Relaxed structures: InGa4Al3Se8

One point defect at a time was put into InGa4Al3Se8: In-on-Al antisite (site 3 of 3); In-on-Ga antisite (site 1 of 4). The perfect cell has 64 atoms. Its lattice was held, and the atoms relaxed.

InGa4Al3Se8 (P3m1), relaxed in HSE06+D3 (VASP):
{"group": "P3m1", "cell": {"a": 3.78, "c": 33.28}, "sites": [["Al", "1a", 0, 0, 0.2058], ["Al", "1b", "1/3", "2/3", 0.5396], ["Al", "1c", "2/3", "1/3", 0.7125], ["Ga", "1b", "1/3", "2/3", 0.033], ["Ga", "1b", "1/3", "2/3", 0.4646], ["Ga", "1b", "1/3", "2/3", 0.9593], ["Ga", "1c", "2/3", "1/3", 0.7875], ["In", "1a", 0, 0, 0.2857], ["Se", "1a", 0, 0, 0.0675], ["Se", "1a", 0, 0, 0.925], ["Se", "1b", "1/3", "2/3", 0.1722], ["Se", "1b", "1/3", "2/3", 0.3275], ["Se", "1b", "1/3", "2/3", 0.6791], ["Se", "1b", "1/3", "2/3", 0.8222], ["Se", "1c", "2/3", "1/3", 0.4301], ["Se", "1c", "2/3", "1/3", 0.5733]]}

InGa4Al3Se8 (P3m1), relaxed in rVV10 (our DFT code):
{"group": "P3m1", "cell": {"a": 3.86, "c": 32.554}, "sites": [["Al", "1a", 0, 0, 0.2045], ["Al", "1b", "1/3", "2/3", 0.5408], ["Al", "1c", "2/3", "1/3", 0.7113], ["Ga", "1b", "1/3", "2/3", 0.034], ["Ga", "1b", "1/3", "2/3", 0.4636], ["Ga", "1b", "1/3", "2/3", 0.9578], ["Ga", "1c", "2/3", "1/3", 0.7886], ["In", "1a", 0, 0, 0.2872], ["Se", "1a", 0, 0, 0.0701], ["Se", "1a", 0, 0, 0.9219], ["Se", "1b", "1/3", "2/3", 0.1697], ["Se", "1b", "1/3", "2/3", 0.331], ["Se", "1b", "1/3", "2/3", 0.6767], ["Se", "1b", "1/3", "2/3", 0.8249], ["Se", "1c", "2/3", "1/3", 0.4273], ["Se", "1c", "2/3", "1/3", 0.5756]]}

InGa4Al3Se8 (P3m1), relaxed in r2SCAN+rVV10 (our DFT code):
{"group": "P3m1", "cell": {"a": 3.78, "c": 32.671}, "sites": [["Al", "1a", 0, 0, 0.2048], ["Al", "1b", "1/3", "2/3", 0.5403], ["Al", "1c", "2/3", "1/3", 0.712], ["Ga", "1b", "1/3", "2/3", 0.0332], ["Ga", "1b", "1/3", "2/3", 0.4642], ["Ga", "1b", "1/3", "2/3", 0.9588], ["Ga", "1c", "2/3", "1/3", 0.7882], ["In", "1a", 0, 0, 0.2863], ["Se", "1a", 0, 0, 0.0684], ["Se", "1a", 0, 0, 0.9238], ["Se", "1b", "1/3", "2/3", 0.1704], ["Se", "1b", "1/3", "2/3", 0.3293], ["Se", "1b", "1/3", "2/3", 0.6778], ["Se", "1b", "1/3", "2/3", 0.8236], ["Se", "1c", "2/3", "1/3", 0.4289], ["Se", "1c", "2/3", "1/3", 0.5748]]}

A neutral In-on-Al antisite (site 3 of 3) in InGa4Al3Se8 (P3m1), 64-atom cell, relaxed in HSE06+D3 (VASP):
{"group": "P3m1", "cell": {"a": 7.559, "c": 33.28}, "sites": [["Al", "1b", "1/3", "2/3", 0.7946], ["Al", "1c", "2/3", "1/3", 0.2868], ["Al", "3d", 0.007, 0.5035, 0.4593], ["Al", "3d", 0.1666, 0.3332, 0.2869], ["Al", "3d", 0.3332, 0.1666, 0.7947], ["Ga", "1a", 0, 0, 0.0402], ["Ga", "1a", 0, 0, 0.5435], ["Ga", "1a", 0, 0, 0.9666], ["Ga", "1c", "2/3", "1/3", 0.2118], ["Ga", "3d", 0, 0.5, 0.9666], ["Ga", "3d", 0.002, 0.501, 0.5348], ["Ga", "3d", 0.1666, 0.3333, 0.2119], ["Ga", "3d", 0.5, 0, 0.0402], ["In", "1a", 0, 0, 0.4658], ["In", "1b", "1/3", "2/3", 0.7146], ["In", "3d", 0.3335, 0.1668, 0.7148], ["Se", "1a", 0, 0, 0.1772], ["Se", "1a", 0, 0, 0.3203], ["Se", "1a", 0, 0, 0.673], ["Se", "1a", 0, 0, 0.8283], ["Se", "1b", "1/3", "2/3", 0.0744], ["Se", "1b", "1/3", "2/3", 0.9321], ["Se", "1c", "2/3", "1/3", 0.4283], ["Se", "1c", "2/3", "1/3", 0.5688], ["Se", "3d", 0.0001, 0.5001, 0.1772], ["Se", "3d", 0.0001, 0.5001, 0.8282], ["Se", "3d", 0.171, 0.3419, 0.5722], ["Se", "3d", 0.1715, 0.343, 0.4245], ["Se", "3d", 0.3333, 0.1667, 0.0744], ["Se", "3d", 0.3333, 0.1667, 0.9321], ["Se", "3d", 0.5001, 0.0002, 0.3202], ["Se", "3d", 0.5002, 0.0004, 0.6729]]}

A neutral In-on-Al antisite (site 3 of 3) in InGa4Al3Se8 (P3m1), 64-atom cell, relaxed in rVV10 (our DFT code):
{"group": "P3m1", "cell": {"a": 7.719, "c": 32.554}, "sites": [["Al", "1b", "1/3", "2/3", 0.796], ["Al", "1c", "2/3", "1/3", 0.2877], ["Al", "3d", 0.0066, 0.5033, 0.4572], ["Al", "3d", 0.1665, 0.333, 0.2879], ["Al", "3d", 0.3332, 0.1666, 0.7962], ["Ga", "1a", 0, 0, 0.0422], ["Ga", "1a", 0, 0, 0.5459], ["Ga", "1a", 0, 0, 0.9661], ["Ga", "1c", "2/3", "1/3", 0.2106], ["Ga", "3d", 0, 0.5, 0.0422], ["Ga", "3d", 0, 0.5, 0.9661], ["Ga", "3d", 0.0005, 0.5002, 0.535], ["Ga", "3d", 0.1666, 0.3332, 0.2107], ["In", "1a", 0, 0, 0.4653], ["In", "1b", "1/3", "2/3", 0.7133], ["In", "3d", 0.3335, 0.1668, 0.7136], ["Se", "1a", 0, 0, 0.1743], ["Se", "1a", 0, 0, 0.3226], ["Se", "1a", 0, 0, 0.6698], ["Se", "1a", 0, 0, 0.831], ["Se", "1b", "1/3", "2/3", 0.078], ["Se", "1b", "1/3", "2/3", 0.93], ["Se", "1c", "2/3", "1/3", 0.425], ["Se", "1c", "2/3", "1/3", 0.5713], ["Se", "3d", 0.0002, 0.5001, 0.8309], ["Se", "3d", 0.0002, 0.5001, 0.1744], ["Se", "3d", 0.1716, 0.3432, 0.4216], ["Se", "3d", 0.1718, 0.3436, 0.5746], ["Se", "3d", 0.3333, 0.1667, 0.93], ["Se", "3d", 0.3333, 0.1667, 0.0781], ["Se", "3d", 0.5002, 0.0004, 0.3223], ["Se", "3d", 0.5004, 0.0007, 0.6697]]}

A neutral In-on-Al antisite (site 3 of 3) in InGa4Al3Se8 (P3m1), 64-atom cell, relaxed in r2SCAN+D3(BJ) (our DFT code):
{"group": "P3m1", "cell": {"a": 7.557, "c": 32.669}, "sites": [["Al", "1b", "1/3", "2/3", 0.7956], ["Al", "1c", "2/3", "1/3", 0.2873], ["Al", "3d", 0.0069, 0.5035, 0.4581], ["Al", "3d", 0.1666, 0.3332, 0.2875], ["Al", "3d", 0.3331, 0.1666, 0.7957], ["Ga", "1a", 0, 0, 0.0409], ["Ga", "1a", 0, 0, 0.5443], ["Ga", "1a", 0, 0, 0.9665], ["Ga", "1c", "2/3", "1/3", 0.2114], ["Ga", "3d", 0.0015, 0.5007, 0.5346], ["Ga", "3d", 0.1666, 0.3333, 0.2115], ["Ga", "3d", 0.5, 0, 0.9665], ["Ga", "3d", 0.5, 0, 0.0409], ["In", "1a", 0, 0, 0.4656], ["In", "1b", "1/3", "2/3", 0.7142], ["In", "3d", 0.3333, 0.1667, 0.7144], ["Se", "1a", 0, 0, 0.1761], ["Se", "1a", 0, 0, 0.3215], ["Se", "1a", 0, 0, 0.6714], ["Se", "1a", 0, 0, 0.83], ["Se", "1b", "1/3", "2/3", 0.0758], ["Se", "1b", "1/3", "2/3", 0.9314], ["Se", "1c", "2/3", "1/3", 0.4264], ["Se", "1c", "2/3", "1/3", 0.5695], ["Se", "3d", 0.0001, 0.5001, 0.8298], ["Se", "3d", 0.0001, 0.5001, 0.1761], ["Se", "3d", 0.1711, 0.3422, 0.4228], ["Se", "3d", 0.1713, 0.3426, 0.5729], ["Se", "3d", 0.3333, 0.1667, 0.0758], ["Se", "3d", 0.3333, 0.1667, 0.9314], ["Se", "3d", 0.5002, 0.0003, 0.3214], ["Se", "3d", 0.5003, 0.0005, 0.6714]]}

A neutral In-on-Al antisite (site 3 of 3) in InGa4Al3Se8 (P3m1), 64-atom cell, relaxed in r2SCAN+rVV10 (our DFT code):
{"group": "P3m1", "cell": {"a": 7.56, "c": 32.671}, "sites": [["Al", "1b", "1/3", "2/3", 0.7956], ["Al", "1c", "2/3", "1/3", 0.2871], ["Al", "3d", 0.0068, 0.5034, 0.4579], ["Al", "3d", 0.1666, 0.3332, 0.2872], ["Al", "3d", 0.3332, 0.1666, 0.7958], ["Ga", "1a", 0, 0, 0.0412], ["Ga", "1a", 0, 0, 0.5442], ["Ga", "1a", 0, 0, 0.9668], ["Ga", "1c", "2/3", "1/3", 0.211], ["Ga", "3d", 0, 0.5, 0.9668], ["Ga", "3d", 0.0014, 0.5007, 0.5346], ["Ga", "3d", 0.1666, 0.3333, 0.2111], ["Ga", "3d", 0.5, 0, 0.0412], ["In", "1a", 0, 0, 0.4655], ["In", "1b", "1/3", "2/3", 0.7141], ["In", "3d", 0.3335, 0.1667, 0.7144], ["Se", "1a", 0, 0, 0.1757], ["Se", "1a", 0, 0, 0.3215], ["Se", "1a", 0, 0, 0.6713], ["Se", "1a", 0, 0, 0.8302], ["Se", "1b", "1/3", "2/3", 0.0761], ["Se", "1b", "1/3", "2/3", 0.9316], ["Se", "1c", "2/3", "1/3", 0.4261], ["Se", "1c", "2/3", "1/3", 0.5696], ["Se", "3d", 0.0001, 0.5001, 0.8301], ["Se", "3d", 0.0002, 0.5001, 0.1757], ["Se", "3d", 0.171, 0.342, 0.4226], ["Se", "3d", 0.1712, 0.3425, 0.5729], ["Se", "3d", 0.3333, 0.1667, 0.0761], ["Se", "3d", 0.3333, 0.1667, 0.9316], ["Se", "3d", 0.5001, 0.0003, 0.3213], ["Se", "3d", 0.5003, 0.0005, 0.6713]]}

A neutral In-on-Ga antisite (site 1 of 4) in InGa4Al3Se8 (P3m1), 64-atom cell, relaxed in HSE06+D3 (VASP):
{"group": "P3m1", "cell": {"a": 7.559, "c": 33.28}, "sites": [["Al", "1a", 0, 0, 0.2927], ["Al", "1b", "1/3", "2/3", 0.4609], ["Al", "1c", "2/3", "1/3", 0.7941], ["Al", "3d", 0.1666, 0.3332, 0.7941], ["Al", "3d", 0.3335, 0.1667, 0.4608], ["Al", "3d", 0.5017, 0.0034, 0.2875], ["Ga", "1b", "1/3", "2/3", 0.0401], ["Ga", "1b", "1/3", "2/3", 0.5359], ["Ga", "1b", "1/3", "2/3", 0.9664], ["Ga", "3d", 0.333, 0.1665, 0.0399], ["Ga", "3d", 0.333, 0.1665, 0.9663], ["Ga", "3d", 0.3333, 0.1667, 0.5358], ["Ga", "3d", 0.5029, 0.0059, 0.2121], ["In", "1a", 0, 0, 0.2139], ["In", "1c", "2/3", "1/3", 0.7141], ["In", "3d", 0.1666, 0.3331, 0.7141], ["Se", "1a", 0, 0, 0.4272], ["Se", "1a", 0, 0, 0.5703], ["Se", "1b", "1/3", "2/3", 0.1793], ["Se", "1b", "1/3", "2/3", 0.3197], ["Se", "1b", "1/3", "2/3", 0.6724], ["Se", "1b", "1/3", "2/3", 0.8277], ["Se", "1c", "2/3", "1/3", 0.0739], ["Se", "1c", "2/3", "1/3", 0.932], ["Se", "3d", 0.0003, 0.5001, 0.4273], ["Se", "3d", 0.1666, 0.3333, 0.0743], ["Se", "3d", 0.1668, 0.3335, 0.9319], ["Se", "3d", 0.3334, 0.1667, 0.6723], ["Se", "3d", 0.3334, 0.1667, 0.8277], ["Se", "3d", 0.3386, 0.1693, 0.3231], ["Se", "3d", 0.3459, 0.173, 0.1753], ["Se", "3d", 0.5, 0.0001, 0.5703]]}

A neutral In-on-Ga antisite (site 1 of 4) in InGa4Al3Se8 (P3m1), 64-atom cell, relaxed in rVV10 (our DFT code):
{"group": "P3m1", "cell": {"a": 7.719, "c": 32.554}, "sites": [["Al", "1a", 0, 0, 0.2943], ["Al", "1b", "1/3", "2/3", 0.4601], ["Al", "1c", "2/3", "1/3", 0.7953], ["Al", "3d", 0.1666, 0.3333, 0.7953], ["Al", "3d", 0.3336, 0.1668, 0.46], ["Al", "3d", 0.5012, 0.0024, 0.2887], ["Ga", "1b", "1/3", "2/3", 0.0414], ["Ga", "1b", "1/3", "2/3", 0.5372], ["Ga", "1b", "1/3", "2/3", 0.9652], ["Ga", "3d", 0.3327, 0.1663, 0.0411], ["Ga", "3d", 0.3327, 0.1664, 0.9651], ["Ga", "3d", 0.3333, 0.1667, 0.5371], ["Ga", "3d", 0.5025, 0.0049, 0.211], ["In", "1a", 0, 0, 0.213], ["In", "1c", "2/3", "1/3", 0.7127], ["In", "3d", 0.1666, 0.3333, 0.7127], ["Se", "1a", 0, 0, 0.4252], ["Se", "1a", 0, 0, 0.5733], ["Se", "1b", "1/3", "2/3", 0.1762], ["Se", "1b", "1/3", "2/3", 0.3224], ["Se", "1b", "1/3", "2/3", 0.669], ["Se", "1b", "1/3", "2/3", 0.8301], ["Se", "1c", "2/3", "1/3", 0.0766], ["Se", "1c", "2/3", "1/3", 0.9292], ["Se", "3d", 0.0004, 0.5002, 0.4252], ["Se", "3d", 0.1666, 0.3332, 0.0772], ["Se", "3d", 0.1668, 0.3337, 0.929], ["Se", "3d", 0.3333, "1/6", 0.6689], ["Se", "3d", 0.3333, 0.1667, 0.8301], ["Se", "3d", 0.3389, 0.1695, 0.3254], ["Se", "3d", 0.346, 0.173, 0.1726], ["Se", "3d", 0.5001, 0.0001, 0.5734]]}

A neutral In-on-Ga antisite (site 1 of 4) in InGa4Al3Se8 (P3m1), 64-atom cell, relaxed in r2SCAN+D3(BJ) (our DFT code):
{"group": "P3m1", "cell": {"a": 7.557, "c": 32.669}, "sites": [["Al", "1a", 0, 0, 0.7951], ["Al", "1b", "1/3", "2/3", 0.2938], ["Al", "1c", "2/3", "1/3", 0.4604], ["Al", "3d", 0, 0.5, 0.7951], ["Al", "3d", 0.1666, 0.3332, 0.4602], ["Al", "3d", 0.3301, 0.165, 0.2881], ["Ga", "1c", "2/3", "1/3", 0.0404], ["Ga", "1c", "2/3", "1/3", 0.5363], ["Ga", "1c", "2/3", "1/3", 0.9659], ["Ga", "3d", "1/6", "1/3", 0.5362], ["Ga", "3d", 0.1669, 0.3338, 0.9659], ["Ga", "3d", 0.1669, 0.3339, 0.0402], ["Ga", "3d", 0.3275, 0.1637, 0.2116], ["In", "1a", 0, 0, 0.7137], ["In", "1b", "1/3", "2/3", 0.2138], ["In", "3d", 0, 0.5, 0.7137], ["Se", "1a", 0, 0, 0.0747], ["Se", "1a", 0, 0, 0.931], ["Se", "1b", "1/3", "2/3", 0.426], ["Se", "1b", "1/3", "2/3", 0.5713], ["Se", "1c", "2/3", "1/3", 0.1781], ["Se", "1c", "2/3", "1/3", 0.3209], ["Se", "1c", "2/3", "1/3", 0.6708], ["Se", "1c", "2/3", "1/3", 0.8293], ["Se", "3d", 0, 0.5, 0.0752], ["Se", "3d", 0.1604, 0.3209, 0.1741], ["Se", "3d", 0.1638, 0.3276, 0.3244], ["Se", "3d", 0.1667, 0.3333, 0.8293], ["Se", "3d", 0.1667, 0.3333, 0.6708], ["Se", "3d", 0.3332, 0.1666, 0.5714], ["Se", "3d", 0.3337, 0.1668, 0.426], ["Se", "3d", 0.5001, 0.0002, 0.9308]]}

A neutral In-on-Ga antisite (site 1 of 4) in InGa4Al3Se8 (P3m1), 64-atom cell, relaxed in r2SCAN+rVV10 (our DFT code):
{"group": "P3m1", "cell": {"a": 7.56, "c": 32.671}, "sites": [["Al", "1a", 0, 0, 0.2937], ["Al", "1b", "1/3", "2/3", 0.4606], ["Al", "1c", "2/3", "1/3", 0.795], ["Al", "3d", 0.1667, 0.3333, 0.795], ["Al", "3d", 0.3335, 0.1667, 0.4604], ["Al", "3d", 0.5016, 0.0033, 0.288], ["Ga", "1b", "1/3", "2/3", 0.0404], ["Ga", "1b", "1/3", "2/3", 0.5366], ["Ga", "1b", "1/3", "2/3", 0.9659], ["Ga", "3d", 0.3328, 0.1664, 0.0402], ["Ga", "3d", 0.3328, 0.1664, 0.9658], ["Ga", "3d", 0.3333, 0.1667, 0.5365], ["Ga", "3d", 0.5029, 0.0059, 0.2114], ["In", "1a", 0, 0, 0.2136], ["In", "1c", "2/3", "1/3", 0.7136], ["In", "3d", 0.1667, 0.3333, 0.7136], ["Se", "1a", 0, 0, 0.426], ["Se", "1a", 0, 0, 0.5717], ["Se", "1b", "1/3", "2/3", 0.1778], ["Se", "1b", "1/3", "2/3", 0.321], ["Se", "1b", "1/3", "2/3", 0.6706], ["Se", "1b", "1/3", "2/3", 0.8294], ["Se", "1c", "2/3", "1/3", 0.0748], ["Se", "1c", "2/3", "1/3", 0.9309], ["Se", "3d", 0.0004, 0.5002, 0.426], ["Se", "3d", 0.1667, 0.3333, 0.0753], ["Se", "3d", 0.1668, 0.3336, 0.9306], ["Se", "3d", 0.3333, 0.1667, 0.6706], ["Se", "3d", 0.3333, 0.1667, 0.8294], ["Se", "3d", 0.3391, 0.1696, 0.3245], ["Se", "3d", 0.3457, 0.1729, 0.1738], ["Se", "3d", 0.5001, 0.0002, 0.5718]]}
